Relaxed structures: CeCu2Si2

In CeCu2Si2, every Cu atom was replaced by Co, Ni or Au. Each began in the structure of CeCu2Si2, and the atoms and the lattice relaxed within its symmetry.

CeCo2Si2 (I4/mmm), relaxed in PBEsol (VASP):
{"group": "I4/mmm", "cell": {"a": 3.885, "c": 9.705}, "sites": [["Ce", "2a", 0, 0, 0], ["Co", "4d", 0, 0.5, 0.25], ["Si", "4e", 0, 0, 0.3701]]}

CeAu2Si2 (I4/mmm), held on the lattice of CeCu2Si2, relaxed in PBEsol (VASP):
{"group": "I4/mmm", "cell": {"a": 4.033, "c": 9.709}, "sites": [["Au", "4d", 0, 0.5, 0.25], ["Ce", "2a", 0, 0, 0], ["Si", "4e", 0, 0, 0.3887]]}
